Relaxed structures: La2Pd4InGe3

One point defect at a time was put into La2Pd4InGe3: Pd vacancy (site 2 of 3); O interstitial. The perfect cell has 30 atoms. Its lattice was held, and the atoms relaxed.

La2Pd4InGe3 (P-4m2), relaxed in r2SCAN:
{"group": "P-4m2", "cell": {"a": 4.377, "c": 10.547}, "sites": [["Ge", "1d", 0, 0, 0.5], ["Ge", "2g", 0, 0.5, 0.1229], ["In", "1c", 0.5, 0.5, 0.5], ["La", "2g", 0, 0.5, 0.7583], ["Pd", "1a", 0, 0, 0], ["Pd", "1b", 0.5, 0.5, 0], ["Pd", "2g", 0, 0.5, 0.3572]]}

La2Pd4InGe3 (P-4m2), relaxed in PBEsol:
{"group": "P-4m2", "cell": {"a": 4.333, "c": 10.481}, "sites": [["Ge", "1d", 0, 0, 0.5], ["Ge", "2g", 0, 0.5, 0.1236], ["In", "1c", 0.5, 0.5, 0.5], ["La", "2g", 0, 0.5, 0.7579], ["Pd", "1a", 0, 0, 0], ["Pd", "1b", 0.5, 0.5, 0], ["Pd", "2g", 0, 0.5, 0.3568]]}

A neutral Pd vacancy (site 2 of 3) in La2Pd4InGe3 (P-4m2), 30-atom cell, relaxed in r2SCAN:
{"group": "C222", "cell": {"a": 6.189, "b": 18.568, "c": 10.547}, "sites": [["Ge", "2d", 0, 0, 0.5], ["Ge", "4h", 0, 0.3366, 0.5], ["Ge", "4k", 0.25, 0.25, 0.132], ["Ge", "8l", 0.2484, 0.4145, 0.8872], ["In", "2c", 0, 0.5, 0.5], ["In", "4h", 0, 0.1596, 0.5], ["La", "4k", 0.25, 0.25, 0.7502], ["La", "8l", 0.2479, 0.4176, 0.232], ["Pd", "2a", 0, 0, 0], ["Pd", "4g", 0, 0.1713, 0], ["Pd", "4g", 0, 0.3297, 0], ["Pd", "4k", 0.25, 0.25, 0.3688], ["Pd", "8l", 0.2479, 0.4192, 0.653]]}

A neutral Pd vacancy (site 2 of 3) in La2Pd4InGe3 (P-4m2), 30-atom cell, relaxed in PBEsol:
{"group": "C222", "cell": {"a": 6.127, "b": 18.382, "c": 10.481}, "sites": [["Ge", "2d", 0, 0, 0.5], ["Ge", "4h", 0, 0.3363, 0.5], ["Ge", "4k", 0.25, 0.25, 0.132], ["Ge", "8l", 0.2394, 0.4167, 0.888], ["In", "2c", 0, 0.5, 0.5], ["In", "4h", 0, 0.1603, 0.5], ["La", "4k", 0.25, 0.25, 0.7511], ["La", "8l", 0.2493, 0.0829, 0.234], ["Pd", "2a", 0, 0, 0], ["Pd", "4g", 0, 0.1684, 0], ["Pd", "4g", 0, 0.3277, 0], ["Pd", "4k", 0.25, 0.25, 0.367], ["Pd", "8l", 0.248, 0.419, 0.6536]]}

A neutral O interstitial in La2Pd4InGe3 (P-4m2), 30-atom cell, relaxed in r2SCAN:
31
Lattice="4.3766 4.3766 0 -8.7533 4.3766 0 0 0 10.5475" pbc="T T T"
Pd 0 0 0.024
Pd -2.312 2.211 0.049
Pd 2.188 2.188 0.027
Pd -2.065 6.542 0.049
Ge -6.564 4.359 1.316
Ge -2.188 4.377 1.302
Ge 2.188 4.395 1.316
La -0.019 2.191 2.507
La -4.357 6.562 2.507
La -4.377 2.188 2.643
Pd -6.554 4.342 3.781
Pd -2.188 4.377 3.754
Pd 2.178 4.411 3.781
In 2.188 2.188 5.095
Ge 0 0 5.243
In -2.128 2.209 5.274
Ge -4.356 4.38 5.259
Ge -0.021 4.373 5.259
In -2.249 6.545 5.274
Pd -4.377 2.188 6.689
Pd -0.065 2.194 6.856
Pd -4.311 6.559 6.856
O 2.188 2.188 7.271
La -6.57 4.399 8.012
La -2.188 4.377 8.004
La 2.194 4.355 8.012
Ge -4.377 2.188 9.166
Ge -0.127 2.199 9.379
Ge -4.25 6.554 9.379
Pd -4.401 4.359 10.544
Pd 0.024 4.394 10.544

A neutral O interstitial in La2Pd4InGe3 (P-4m2), 30-atom cell, relaxed in PBEsol:
31
Lattice="4.3328 4.3328 0 -8.6655 4.3328 0 0 0 10.4814" pbc="T T T"
Pd 0 0 0.012
Pd -2.278 2.186 0.049
Pd 2.166 2.166 0.019
Pd -2.055 6.479 0.049
Ge -6.502 4.321 1.309
Ge -2.166 4.333 1.302
Ge 2.17 4.345 1.309
La -0.015 2.168 2.498
La -4.317 6.498 2.498
La -4.333 2.166 2.626
Pd -6.493 4.296 3.748
Pd -2.166 4.333 3.729
Pd 2.16 4.37 3.748
In 2.166 2.166 5.074
Ge 0 0 5.216
In -2.108 2.188 5.247
Ge -4.317 4.331 5.224
Ge -0.015 4.334 5.224
In -2.225 6.477 5.247
Pd -4.333 2.166 6.661
Pd -0.036 2.177 6.797
Pd -4.297 6.489 6.797
O 2.166 2.166 7.29
La -2.166 4.333 7.949
La -6.504 4.328 7.959
La 2.171 4.337 7.959
Ge -4.333 2.166 9.111
Ge -0.117 2.181 9.293
Ge -4.215 6.484 9.293
Pd -4.353 4.314 10.48
Pd 0.02 4.351 10.48
